Relaxed structures: PbCdTe2

In PbCdTe2, one Te atom in 14 was replaced by Cl, Br or Bi. All runs used one cell of 28 atoms, in which the atoms and the lattice relaxed.

PbCdTe2 (R-3m), relaxed in PBEsol (GPAW):
{"group": "R-3m", "cell": {"a": 4.407, "c": 21.194}, "sites": [["Cd", "3b", 0, 0, 0.5], ["Pb", "3a", 0, 0, 0], ["Te", "6c", 0, 0, 0.2425]]}

Cl substituting for Te in PbCdTe2 (R-3m), 1 in 14, relaxed in PBEsol (GPAW):
{"group": "R3", "cell": {"a": 11.683, "c": 21.162}, "sites": [["Cd", "3a", 0, 0, 0.7858], ["Cd", "9b", 0.0491, 0.2503, 0.448], ["Cd", "9b", 0.1402, 0.7124, 0.7862], ["Cl", "3a", 0, 0, 0.541], ["Pb", "3a", 0, 0, 0.2855], ["Pb", "9b", 0.0482, 0.2366, 0.9531], ["Pb", "9b", 0.1443, 0.7197, 0.2848], ["Te", "3a", 0, 0, 0.043], ["Te", "9b", 0.0471, 0.2407, 0.1929], ["Te", "9b", 0.055, 0.2386, 0.7078], ["Te", "9b", 0.1433, 0.7057, 0.0454], ["Te", "9b", 0.1463, 0.7194, 0.5301]]}

Br substituting for Te in PbCdTe2 (R-3m), 1 in 14, relaxed in PBEsol (GPAW):
{"group": "R3", "cell": {"a": 11.701, "c": 21.172}, "sites": [["Br", "3a", 0, 0, 0.1804], ["Cd", "3a", 0, 0, 0.9282], ["Cd", "9b", 0.0461, 0.8075, 0.5948], ["Cd", "9b", 0.1333, 0.4159, 0.9321], ["Pb", "3a", 0, 0, 0.4288], ["Pb", "9b", 0.0538, 0.8075, 0.0947], ["Pb", "9b", 0.1441, 0.4302, 0.4279], ["Te", "3a", 0, 0, 0.6714], ["Te", "9b", 0.0409, 0.8106, 0.3356], ["Te", "9b", 0.0513, 0.8123, 0.8509], ["Te", "9b", 0.1401, 0.4264, 0.1879], ["Te", "9b", 0.1494, 0.4286, 0.6732]]}

Bi substituting for Te in PbCdTe2 (R-3m), 1 in 14, relaxed in PBEsol (GPAW):
{"group": "R3", "cell": {"a": 11.635, "c": 21.287}, "sites": [["Bi", "3a", 0, 0, 0.8073], ["Cd", "3a", 0, 0, 0.0715], ["Cd", "9b", 0.0445, 0.241, 0.7364], ["Cd", "9b", 0.1414, 0.7142, 0.0725], ["Pb", "3a", 0, 0, 0.5718], ["Pb", "9b", 0.0504, 0.2381, 0.2394], ["Pb", "9b", 0.1465, 0.7133, 0.5689], ["Te", "3a", 0, 0, 0.3314], ["Te", "9b", 0.0453, 0.236, 0.4828], ["Te", "9b", 0.0462, 0.2371, 0.9958], ["Te", "9b", 0.1365, 0.7096, 0.3279], ["Te", "9b", 0.143, 0.7132, 0.8156]]}
